Crystal record: NaSrP (F-43m)

The starting structure is a calculated one from the Alexandria database (agm002293395).

The geometry is from r2SCAN (VASP, 450 eV cutoff) under symmetry constraints. Single-point runs followed with the hybrid HSE06 (VASP).

Computing times, on virtual CPUs of a shared Intel Xeon server
Method | k-points | One run
r2SCAN (VASP) | 7×7×7 | not given
SCAN (GPAW) | 7×7×7 | 55 s on 2 CPUs
rMGGAC (VASP) | 7×7×7 | not given
r2SCANh (VASP) | 4×4×4 | not given
HSE06 (VASP) | 4×4×4 | not given
RPA@r2SCAN (VASP) | n/a | not given
One run is the wall time to compute the 3-atom cell from scratch, at fixed geometry with those k-points, plus any analysis of its bands, orbitals and charges, which differs between methods. The RPA's time for a cell covers about twenty starts of its program, on the primitive cell and several k-meshes, which count as one run.

The formation energy's elemental references include orthorhombic P. A mobility here is the drift mobility that phonons alone allow, with no impurities, defects or alloy disorder; a Hall mobility can be 0.6 to 2 times that. It is from the Boltzmann equation at the r2SCAN geometry, with bands fitted to a separate HSE06 run and spin–orbit coupling added. The phonons and couplings are PBEsol's, as the program for them takes no meta-GGA. The phonons are adjusted to match the speeds of sound and zone-centre vibrations of r2SCAN (VASP), and PBEsol's permittivity is lowered by a rule tuned to measured ones. In tests with r2SCAN the mobility was 0.7 to 1.2 times the highest measured one for the purest crystals (Si, Ge, GaAs and InP). Across 33 crystals this ratio was typically 1.3, as it was with PBEsol, and between 0.8 and 5 in four cases out of five. A change of under about 10% can be numerical.

The crystal is cubic (F-43m). Its primitive cell in extended XYZ format, in Å:
3
Lattice="0 3.5175 3.5175 3.5175 0 3.5175 3.5175 3.5175 0" pbc="T T T"
Na 0 0 0
P 5.276 5.276 5.276
Sr 3.517 3.517 3.517

Method | Band gap (eV) | Formation energy (eV/atom) | Volume per atom (Å³) | Electron mobility at 300 K (mean over directions), in cm²/(V s)
r2SCAN | 2.07 | −0.971 | 29.01 | 239
HSE06 | 2.32 | n/a | n/a | n/a

In r2SCAN the gap is indirect; the valence edge is mainly P p; the conduction edge is mainly P s and Na s.

At 0 K, r2SCAN finds no imaginary vibration at the zone centre. The RPA's numerical error is about 5 meV per atom in a crystal with a clear gap and 15 in one without, or at times three times that, so it doesn't resolve smaller differences. In RPA@r2SCAN (VASP), at the r2SCAN geometry, this crystal's formation energy from the elements is −0.955 eV/atom.